Relaxed structures: Mn3FeAl4

In Mn3FeAl4, every Mn atom was replaced by Ti, Cr, Ni or Hf. Each began in the structure of Mn3FeAl4, and the atoms and the lattice relaxed within its symmetry.

Mn3FeAl4 (P4/mmm), spin-polarized, relaxed in MS-B86bl (VASP) (doubtful):
{"group": "P4/mmm", "cell": {"a": 2.751, "c": 13.756}, "sites": [["Al", "2h", 0.5, 0.5, 0.1277], ["Al", "2h", 0.5, 0.5, 0.3816], ["Fe", "1b", 0, 0, 0.5], ["Mn", "1a", 0, 0, 0], ["Mn", "2g", 0, 0, 0.2552]]}

Mn3FeAl4 (P4/mmm), spin-polarized, relaxed in HSE06 (our DFT code) (doubtful):
{"group": "P4/mmm", "cell": {"a": 2.832, "c": 14.823}, "sites": [["Al", "2h", 0.5, 0.5, 0.1271], ["Al", "2h", 0.5, 0.5, 0.3922], ["Fe", "1b", 0, 0, 0.5], ["Mn", "1a", 0, 0, 0], ["Mn", "2g", 0, 0, 0.2592]]}

Ti3FeAl4 (P4/mmm), relaxed in r2SCAN (our DFT code):
{"group": "P4/mmm", "cell": {"a": 2.844, "c": 14.747}, "sites": [["Al", "2h", 0.5, 0.5, 0.1364], ["Al", "2h", 0.5, 0.5, 0.408], ["Fe", "1b", 0, 0, 0.5], ["Ti", "1a", 0, 0, 0], ["Ti", "2g", 0, 0, 0.2714]]}

Ti3FeAl4 (P4/mmm), relaxed in MS-B86bl (VASP):
{"group": "P4/mmm", "cell": {"a": 2.858, "c": 14.853}, "sites": [["Al", "2h", 0.5, 0.5, 0.1366], ["Al", "2h", 0.5, 0.5, 0.4083], ["Fe", "1b", 0, 0, 0.5], ["Ti", "1a", 0, 0, 0], ["Ti", "2g", 0, 0, 0.2718]]}

Ti3FeAl4 (P4/mmm), relaxed in HSE06 (our DFT code):
{"group": "P4/mmm", "cell": {"a": 2.839, "c": 14.71}, "sites": [["Al", "2h", 0.5, 0.5, 0.1372], ["Al", "2h", 0.5, 0.5, 0.4097], ["Fe", "1b", 0, 0, 0.5], ["Ti", "1a", 0, 0, 0], ["Ti", "2g", 0, 0, 0.2727]]}

Cr3FeAl4 (P4/mmm), spin-polarized, not the ground state, relaxed in MS-B86bl (VASP):
{"group": "P4/mmm", "cell": {"a": 3.04, "c": 11.79}, "sites": [["Al", "2h", 0.5, 0.5, 0.1284], ["Al", "2h", 0.5, 0.5, 0.3835], ["Cr", "1a", 0, 0, 0], ["Cr", "2g", 0, 0, 0.2571], ["Fe", "1b", 0, 0, 0.5]]}

Cr3FeAl4 (P4/mmm), spin-polarized, not the ground state, relaxed in HSE06 (our DFT code) (doubtful):
{"group": "P4/mmm", "cell": {"a": 3.084, "c": 12.182}, "sites": [["Al", "2h", 0.5, 0.5, 0.1258], ["Al", "2h", 0.5, 0.5, 0.3873], ["Cr", "1a", 0, 0, 0], ["Cr", "2g", 0, 0, 0.2556], ["Fe", "1b", 0, 0, 0.5]]}

Ni3FeAl4 (P4/mmm), relaxed in PBEsol (our DFT code):
{"group": "P4/mmm", "cell": {"a": 2.854, "c": 11.435}, "sites": [["Al", "2h", 0.5, 0.5, 0.1255], ["Al", "2h", 0.5, 0.5, 0.38], ["Fe", "1b", 0, 0, 0.5], ["Ni", "1a", 0, 0, 0], ["Ni", "2g", 0, 0, 0.2513]]}

Ni3FeAl4 (P4/mmm), relaxed in r2SCAN (our DFT code):
{"group": "P4/mmm", "cell": {"a": 2.876, "c": 11.28}, "sites": [["Al", "2h", 0.5, 0.5, 0.1253], ["Al", "2h", 0.5, 0.5, 0.3805], ["Fe", "1b", 0, 0, 0.5], ["Ni", "1a", 0, 0, 0], ["Ni", "2g", 0, 0, 0.2501]]}

Ni3FeAl4 (P4/mmm), relaxed in MS-B86bl (VASP):
{"group": "P4/mmm", "cell": {"a": 2.904, "c": 11.209}, "sites": [["Al", "2h", 0.5, 0.5, 0.1251], ["Al", "2h", 0.5, 0.5, 0.38], ["Fe", "1b", 0, 0, 0.5], ["Ni", "1a", 0, 0, 0], ["Ni", "2g", 0, 0, 0.2489]]}

Ni3FeAl4 (P4/mmm), relaxed in HSE12s (our DFT code):
{"group": "P4/mmm", "cell": {"a": 2.904, "c": 10.952}, "sites": [["Al", "2h", 0.5, 0.5, 0.125], ["Al", "2h", 0.5, 0.5, 0.3802], ["Fe", "1b", 0, 0, 0.5], ["Ni", "1a", 0, 0, 0], ["Ni", "2g", 0, 0, 0.2465]]}

Ni3FeAl4 (P4/mmm), relaxed in HSE06 (our DFT code):
{"group": "P4/mmm", "cell": {"a": 2.862, "c": 11.374}, "sites": [["Al", "2h", 0.5, 0.5, 0.1254], ["Al", "2h", 0.5, 0.5, 0.3833], ["Fe", "1b", 0, 0, 0.5], ["Ni", "1a", 0, 0, 0], ["Ni", "2g", 0, 0, 0.2523]]}

Hf3FeAl4 (P4/mmm), relaxed in PBEsol (our DFT code):
{"group": "P4/mmm", "cell": {"a": 2.952, "c": 15.107}, "sites": [["Al", "2h", 0.5, 0.5, 0.1379], ["Al", "2h", 0.5, 0.5, 0.4126], ["Fe", "1b", 0, 0, 0.5], ["Hf", "1a", 0, 0, 0], ["Hf", "2g", 0, 0, 0.2745]]}

Hf3FeAl4 (P4/mmm), relaxed in r2SCAN (our DFT code):
{"group": "P4/mmm", "cell": {"a": 2.966, "c": 15.184}, "sites": [["Al", "2h", 0.5, 0.5, 0.1382], ["Al", "2h", 0.5, 0.5, 0.4135], ["Fe", "1b", 0, 0, 0.5], ["Hf", "1a", 0, 0, 0], ["Hf", "2g", 0, 0, 0.2751]]}

Hf3FeAl4 (P4/mmm), relaxed in MS-B86bl (VASP):
{"group": "P4/mmm", "cell": {"a": 2.967, "c": 15.24}, "sites": [["Al", "2h", 0.5, 0.5, 0.1381], ["Al", "2h", 0.5, 0.5, 0.4131], ["Fe", "1b", 0, 0, 0.5], ["Hf", "1a", 0, 0, 0], ["Hf", "2g", 0, 0, 0.2747]]}

Hf3FeAl4 (P4/mmm), relaxed in HSE06 (our DFT code):
{"group": "P4/mmm", "cell": {"a": 2.962, "c": 15.292}, "sites": [["Al", "2h", 0.5, 0.5, 0.139], ["Al", "2h", 0.5, 0.5, 0.4151], ["Fe", "1b", 0, 0, 0.5], ["Hf", "1a", 0, 0, 0], ["Hf", "2g", 0, 0, 0.2767]]}

Ti3FeAl4 (P4/mmm), held on the lattice of Mn3FeAl4, relaxed in r2SCAN (our DFT code) (doubtful: it relaxed to a cell whose proportions differ from the given one's by over 8%):
{"group": "P4/mmm", "cell": {"a": 2.795, "c": 13.311}, "sites": [["Al", "2h", 0.5, 0.5, 0.1342], ["Al", "2h", 0.5, 0.5, 0.4038], ["Fe", "1b", 0, 0, 0.5], ["Ti", "1a", 0, 0, 0], ["Ti", "2g", 0, 0, 0.267]]}

Ti3FeAl4 (P4/mmm), held on the lattice of Mn3FeAl4, relaxed in MS-B86bl (VASP) (doubtful: a control may not isolate what it is meant to, or may not be quite as described):
{"group": "P4/mmm", "cell": {"a": 2.813, "c": 13.048}, "sites": [["Al", "2h", 0.5, 0.5, 0.1336], ["Al", "2h", 0.5, 0.5, 0.4025], ["Fe", "1b", 0, 0, 0.5], ["Ti", "1a", 0, 0, 0], ["Ti", "2g", 0, 0, 0.2662]]}

Ti3FeAl4 (P4/mmm), held on the lattice of Mn3FeAl4, relaxed in HSE06 (our DFT code) (doubtful: it relaxed to a cell whose proportions differ from the given one's by over 8%):
{"group": "P4/mmm", "cell": {"a": 2.875, "c": 14.074}, "sites": [["Al", "2h", 0.5, 0.5, 0.136], ["Al", "2h", 0.5, 0.5, 0.4077], ["Fe", "1b", 0, 0, 0.5], ["Ti", "1a", 0, 0, 0], ["Ti", "2g", 0, 0, 0.2697]]}
